Relaxed structures: WMoTe4

In WMoTe4, one Mo atom in 4 was replaced by Cr, Fe or Ta. All runs used one cell of 24 atoms, in which the atoms and the lattice relaxed.

WMoTe4 (P-6m2), relaxed in rev-vdW-DF2 (VASP):
{"group": "P-6m2", "cell": {"a": 3.535, "c": 14.092}, "sites": [["Mo", "1d", "1/3", "2/3", 0.5], ["Te", "2g", 0, 0, 0.3712], ["Te", "2h", "1/3", "2/3", 0.1294], ["W", "1a", 0, 0, 0]]}

Cr substituting for Mo in WMoTe4 (P-6m2), 1 in 4, relaxed in rev-vdW-DF2 (VASP):
{"group": "P-6m2", "cell": {"a": 7.058, "c": 14.046}, "sites": [["Cr", "1b", 0, 0, 0.5], ["Mo", "3k", 0.004, 0.502, 0.5], ["Te", "2g", 0, 0, 0.1299], ["Te", "2h", "1/3", "2/3", 0.3692], ["Te", "6n", 0.3251, 0.1626, 0.3742], ["Te", "6n", 0.5001, 0.0002, 0.13], ["W", "1c", "1/3", "2/3", 0], ["W", "3j", 0.3334, 0.1667, 0]]}

Fe substituting for Mo in WMoTe4 (P-6m2), 1 in 4, spin-polarized, relaxed in rev-vdW-DF2 (VASP):
{"group": "P-6m2", "cell": {"a": 7.084, "c": 14.018}, "sites": [["Fe", "1b", 0, 0, 0.5], ["Mo", "3k", 0.0082, 0.5041, 0.5], ["Te", "2g", 0, 0, 0.1298], ["Te", "2h", "1/3", "2/3", 0.3678], ["Te", "6n", 0.3262, 0.1631, 0.3752], ["Te", "6n", 0.5001, 0.0003, 0.1299], ["W", "1c", "1/3", "2/3", 0], ["W", "3j", 0.3334, 0.1667, 0]]}

Ta substituting for Mo in WMoTe4 (P-6m2), 1 in 4, relaxed in rev-vdW-DF2 (VASP):
{"group": "P-6m2", "cell": {"a": 7.119, "c": 13.931}, "sites": [["Mo", "3k", 0.5012, 0.0024, 0.5], ["Ta", "1b", 0, 0, 0.5], ["Te", "2g", 0, 0, 0.1302], ["Te", "2h", "1/3", "2/3", 0.3717], ["Te", "6n", 0, 0.5, 0.1302], ["Te", "6n", 0.337, 0.1685, 0.3687], ["W", "1c", "1/3", "2/3", 0], ["W", "3j", 0.3334, 0.1667, 0]]}
